Relaxed structures: BeZn2Te3

In BeZn2Te3, a fraction x of the Zn atoms was replaced by Cd. Every composition used one cell of 12 atoms with 4 of these sites, and the atoms and the lattice relaxed.

BeZn2Te3 (Imm2), relaxed in PBEsol:
{"group": "Imm2", "cell": {"a": 4.172, "b": 12.517, "c": 5.928}, "sites": [["Be", "2b", 0, 0.5, 0.5004], ["Te", "2a", 0, 0, 0.7761], ["Te", "4d", 0, 0.3415, 0.736], ["Zn", "4d", 0, 0.164, 0.5006]]}

BeZnCdTe3 (Cc), relaxed in r2SCAN:
{"group": "Cc", "cell": {"a": 7.495, "b": 12.937, "c": 7.477, "beta": 109.83}, "sites": [["Be", "4a", 0.0016, 0.2458, 0.7497], ["Cd", "4a", 0.4995, 0.0872, 0.7458], ["Te", "4a", 0.1014, 0.0884, 0.6267], ["Te", "4a", 0.1283, 0.3987, 0.6434], ["Te", "4a", 0.144, 0.2409, 0.1081], ["Zn", "4a", 0.0003, 0.0872, 0.2513]]}

BeCd2Te3 (Imm2), relaxed in PBEsol:
{"group": "Imm2", "cell": {"a": 4.329, "b": 13.071, "c": 6.269}, "sites": [["Be", "2b", 0, 0.5, 0.5019], ["Cd", "4d", 0, 0.161, 0.5027], ["Te", "2a", 0, 0, 0.7974], ["Te", "4d", 0, 0.348, 0.7225]]}

BeCd2Te3 (Imm2), relaxed in r2SCAN:
{"group": "Imm2", "cell": {"a": 4.373, "b": 13.213, "c": 6.337}, "sites": [["Be", "2b", 0, 0.5, 0.5035], ["Cd", "4d", 0, 0.1609, 0.5024], ["Te", "2a", 0, 0, 0.7965], ["Te", "4d", 0, 0.3479, 0.7225]]}
